Hexagonal YMnO3 from first principles

The starting structure is Materials Project mp-19385.

Method
VASP relaxed the atoms and the lattice in PBE+U, with PBE PAW potentials (O, Mn_pv, Y_sv), a 520 eV cutoff, Gaussian smearing of 0.05 eV, U = 3.9 eV on Mn d and 4×4×2 k-points along the computed cell's own vectors. r2SCAN was run once at that geometry, with no U, from the same starting spins. The spins are collinear and spin–orbit coupling is left out, so no moment has an orbital part. An atom's moment is the part within a sphere round it, so the atoms' moments needn't add up to the cell's. In a test, such moments on V to Ni lay typically 0.2 to 0.4 μB from measured ordered moments. In a test, a search of spin orders like the one below ended with antiparallel spins for three in four known antiferromagnets, and with parallel ones for seven in eight ferromagnets.

Computing times, on virtual CPUs of a shared server
Method | k-points | Work | Runs | Total CPU time
PBE+U (VASP) | 4×4×2 | 1 cell of 30 atoms, relaxed | 5 | 3.7 h
r2SCAN (VASP) | 4×4×2 | 1 cell of 30 atoms, fixed geometry | 1 | 47 min
A total includes any relaxation, mostly from another method's geometry, and further runs for band edges, spin states, other properties or references, whose cells and meshes can differ.

In a metal, r2SCAN tends to overstate moments. The PBE+U formation energy is against the pure elements, each relaxed by the same method but with no U on Mn. It includes the fitted corrections of Wang et al. (2021) that the Materials Project uses: −0.687 eV for each O and −1.668 eV for each Mn. In a test on known compounds, such values lay typically 0.05 eV per atom from measured enthalpies, and over 0.18 in one case of ten. It doesn't show whether the crystal is stable against other compounds.

Results
Net spin moment of the 30-atom cell: PBE+U gives 24.00 μB, r2SCAN gives 24.01 μB
Formation energy: PBE+U gives −3.066 eV/atom
Volume: PBE+U gives 12.87 Å³ per atom

In PBE+U the state given has parallel spins, and no gap or one of under 0.1 eV. Its spins started with sizes of 5 μB on Mn. The crystal was first relaxed from a start with parallel spins, and two other patterns of signs were then tried at that geometry. The first state is the one given. The nearest other had antiparallel spins that cancel, and lay 1 meV per atom of Mn above it. So small a difference leaves the true order open. The relaxation kept the symmetry of the atoms and their starting spins. Any distortions of under 0.02 Å were then averaged out.

Structure
The crystal is hexagonal (P63cm). Its 30-atom cell in JSON:
{"lattice_angstrom": [[6.2161, 0.0, 0.0], [-3.108, 5.3833, 0.0], [0.0, 0.0, 11.5426]], "species": ["O", "O", "O", "O", "O", "O", "O", "O", "O", "O", "O", "O", "O", "O", "O", "O", "O", "O", "Mn", "Mn", "Mn", "Mn", "Mn", "Mn", "Y", "Y", "Y", "Y", "Y", "Y"], "fractional": [[0.3333, 0.6667, 0.5213], [0.6667, 0.3333, 0.0213], [0.3333, 0.6667, 0.0213], [0.6667, 0.3333, 0.5213], [0.0, 0.0, 0.4772], [0.0, 0.0, 0.9772], [0.0, 0.6415, 0.337], [0.3585, 0.0, 0.837], [0.6415, 0.6415, 0.837], [0.3585, 0.3585, 0.337], [0.6415, 0.0, 0.337], [0.0, 0.3585, 0.837], [0.0, 0.6921, 0.666], [0.3079, 0.0, 0.166], [0.6921, 0.6921, 0.166], [0.3079, 0.3079, 0.666], [0.6921, 0.0, 0.666], [0.0, 0.3079, 0.166], [0.0, 0.3336, 0.0014], [0.6664, 0.0, 0.5014], [0.3336, 0.3336, 0.5014], [0.6664, 0.6664, 0.0014], [0.3336, 0.0, 0.0014], [0.0, 0.6664, 0.5014], [0.3333, 0.6667, 0.7332], [0.6667, 0.3333, 0.2332], [0.3333, 0.6667, 0.2332], [0.6667, 0.3333, 0.7332], [0.0, 0.0, 0.2757], [0.0, 0.0, 0.7757]]}

Spin moments in μB, in the same order of atoms:
PBE+U: −0.03 −0.03 −0.03 −0.03 −0.02 −0.02 −0.02 −0.02 −0.02 −0.02 −0.02 −0.02 −0.03 −0.03 −0.03 −0.03 −0.03 −0.03 3.93 3.93 3.93 3.93 3.93 3.93 0.02 0.02 0.02 0.02 0.02 0.02
r2SCAN: 0.03 0.03 0.03 0.03 0.03 0.03 0.01 0.01 0.01 0.01 0.01 0.01 0.00 0.00 0.00 0.00 0.00 0.00 3.78 3.78 3.78 3.78 3.78 3.78 0.03 0.03 0.03 0.03 0.02 0.02

Experiment
The measured lattice constant a is 6.14151 Å at 293 K (quoted by Gupta et al., 2015; the middle of 16 reports), while PBE+U gives 6.216 Å. The measured lattice constant c is 11.4013 Å at 293 K (quoted by Gupta et al., 2015; the middle of 16 reports), while PBE+U gives 11.543 Å. The measured ordered moment of Mn is 3 μB (quoted by Gupta et al., 2015; the middle of 5 reports; it includes the orbital moment), while PBE+U gives 3.93 μB. The measured magnetic order is antiferromagnetic (Tzschaschel et al., 2019; one of 2 reports).